Computed properties of BiSb3Se4Te2 (R3m)

BiSb3Se4Te2 was derived from ScSb3Se4Te2 (R3m; itself made from Sb2Se2Te by substitution) by replacing Sc by Bi.

Structure relaxed by PBE+D3(BJ) in the program VASP. Relaxed separately: the machine-learned potential PET-OMAD-S+D3(BJ).

Computing times, on virtual CPUs of a shared server
Method | k-points | One run
PBE+D3(BJ) (VASP) | 9×9×9 | 2.3 min on 6 CPUs
rSCAN (VASP) | 9×9×9 | 15 min on 8 CPUs
PET-OMAD-S+D3(BJ) | n/a | 1.5 s on 1 CPU
One run is the wall time to compute the 10-atom cell from scratch, at fixed geometry with those k-points, plus any analysis of its bands, orbitals and charges, which differs between methods.

Spin-orbit coupling is left out of the properties listed below, though the crystal holds Bi and Te.

The crystal is trigonal, R3m (No. 160, hexagonal axes), with a = 4.138 Å, c = 57.403 Å. Its sites are Bi 3a (0, 0, 0.3036); Se 3a (0, 0, 0.0030), 3a (0, 0, 0.1106), 3a (0, 0, 0.5012), 3a (0, 0, 0.6091); Sb 3a (0, 0, 0.1998), 3a (0, 0, 0.8037), 3a (0, 0, 0.7017); Te 3a (0, 0, 0.3991), 3a (0, 0, 0.8972). Bi has 6 Se at 2.88 to 3.04 Å.

Method | Band gap (eV) | Formation energy (eV/atom) | Volume per atom (Å³) | Bulk modulus (GPa)
PBE+D3(BJ) | 0.29 | −0.265 | 28.37 | n/a
PET-OMAD-S+D3(BJ) | n/a | −0.250 | 26.84 | 48

The PBE+D3(BJ) gap is so narrow that the bands may be crossed or inverted.

At 0 K, PET-OMAD-S+D3(BJ) finds no imaginary vibration in a supercell of 40 atoms.